Cubic TiPtGe from first principles

TiPtGe was built from TiPtGe (F-43m) by rearranging the Ti and Ge atoms into a pattern of space group P-43m.

We optimised the atoms and lattice with plane-wave r2SCAN in VASP, keeping the symmetry. We then ran M11-L (VASP) on the result. For comparison we relaxed it with PBEsol (VASP) and the machine-learned potential PET-OMat-S.

Computing times, on virtual CPUs of a shared Intel Xeon server
Method | k-points | One run
r2SCAN (VASP) | 6×6×6 | not given
r2SCAN (GPAW) | 6×6×6 | 8.8 min on 8 CPUs
PBEsol (VASP) | 6×6×6 | not given
r2SCAN+rVV10 (VASP) | 6×6×6 | not given
M11-L (VASP) | 6×6×6 | not given
HSE06 (VASP) | 3×3×3 | not given
HSE12 (VASP) | 3×3×3 | not given
PET-OMat-S | n/a | under 1 s on 1 CPU
One run is the wall time to compute the 12-atom cell from scratch, at fixed geometry with those k-points, plus any analysis of its bands, orbitals and charges, which differs between methods.

M11-L is a meta-GGA of the Minnesota family, with one local exchange at short range and another at long range. The density of states is a broadened average over interpolated bands, and can be 20% or more from the value at the Fermi level itself.

The crystal is cubic (P-43m). Its primitive cell in extended XYZ format, in Å:
12
Lattice="0 -6.0288 0 -6.0288 0 0 0 0 -6.0288" pbc="T T T"
Ti 0 0 0
Ti -3.014 0 -3.014
Ti 0 -3.014 -3.014
Ti 0 0 -3.014
Ge -3.014 -3.014 0
Ge -3.014 -3.014 -3.014
Ge 0 -3.014 0
Ge -3.014 0 0
Pt -1.446 -1.446 -1.569
Pt -4.583 -1.446 -4.46
Pt -1.446 -4.583 -4.46
Pt -4.583 -4.583 -1.569

At 0 K, PET-OMat-S finds no imaginary vibration at the zone centre. In r2SCAN another ordering, of space group F-43m, lies 333 meV/atom lower.

Property | Method and value
Formation energy (eV/atom) | r2SCAN gives −0.652, PBEsol gives −0.584, PET-OMat-S gives −0.628
Volume per atom (Å³) | r2SCAN gives 18.26, PBEsol gives 17.97, PET-OMat-S gives 18.79
Bulk modulus (GPa) | PET-OMat-S gives 129
Density of states within 0.4 eV of E_F (states/eV per atom) | r2SCAN gives 0.50, PBEsol gives 0.59, M11-L gives 0.54

It has no band gap in r2SCAN.

A sample of this composition has been made, with a cell that fits Pnma (Ackerbauer, 2009).